Crystal record: Mn6CoNi3 (P4mm)

Mn6CoNi3 was built from Fe6CoNi3 (P4mm; itself made from Fe3Ni2 by substitution) by replacing Fe by Mn.

How was it computed?
VASP relaxed the cell in PBEsol, with PBE PAW potentials (Mn_pv, Co, Ni), a 500 eV cutoff, Gaussian smearing of 0.1 eV. A copy was also relaxed with the machine-learned potential SevenNet-l3i5.

Computing times, on virtual CPUs of a shared Intel Xeon server
Method | k-points | One run
PBEsol (VASP) | 13×13×2 | not given
SevenNet-l3i5 | n/a | 1.1 s on 1 CPU
PBEsol+DMFT (w2dynamics) | 16×16×2 | 27 min on 16 CPUs
One run is the wall time to compute the 10-atom cell from scratch, at fixed geometry with those k-points, plus any analysis of its bands, orbitals and charges, which differs between methods. DMFT's k-points and times are for primitive cells, which can have fewer atoms, and one run covers its bands and all the iterations of its loop.

The formation energy's elemental references include antiferromagnetic fcc Mn. The spins were started parallel, and another order may lie lower.

Where are the atoms?
{"space_group": "P4mm (No. 99)", "abc_angstrom": [2.43, 2.43, 17.599], "angles": [90, 90, 90], "sites": [["Mn", "1a", 0, 0, 0.9026], ["Mn", "1a", 0, 0, 0.0987], ["Mn", "1a", 0, 0, 0.3023], ["Mn", "1a", 0, 0, 0.497], ["Mn", "1a", 0, 0, 0.6995], ["Mn", "1b", 0.5, 0.5, 0.0007], ["Co", "1b", 0.5, 0.5, 0.3996], ["Ni", "1b", 0.5, 0.5, 0.2008], ["Ni", "1b", 0.5, 0.5, 0.5985], ["Ni", "1b", 0.5, 0.5, 0.8004]]}

What is known of its stability?
At 0 K, SevenNet-l3i5 finds no imaginary vibration at the zone centre.

What does the calculation predict?
Property | Method and value
Formation energy (eV/atom) | SevenNet-l3i5 gives −0.027
Volume per atom (Å³) | SevenNet-l3i5 gives 11.00
Bulk modulus (GPa) | SevenNet-l3i5 gives 165

The force field MEAM disagrees on the volume per atom, giving 11.81 Å³. r2SCAN in the program VASP has no result, as it failed a test of convergence. Dynamical mean-field theory (PBEsol+DMFT in w2dynamics; U = 7.3 eV and J = 0.88 eV on Co d; U = 6 eV and J = 0.76 eV on Mn d; U = 8.5 eV and J = 0.93 eV on Ni d) describes the paramagnet at 600 K. Such results depend on U and J. The paramagnet is a metal whose carriers scatter off the localised d electrons of Mn, so no mass enhancement is given. It has unscreened d moments of up to 2.2 μB.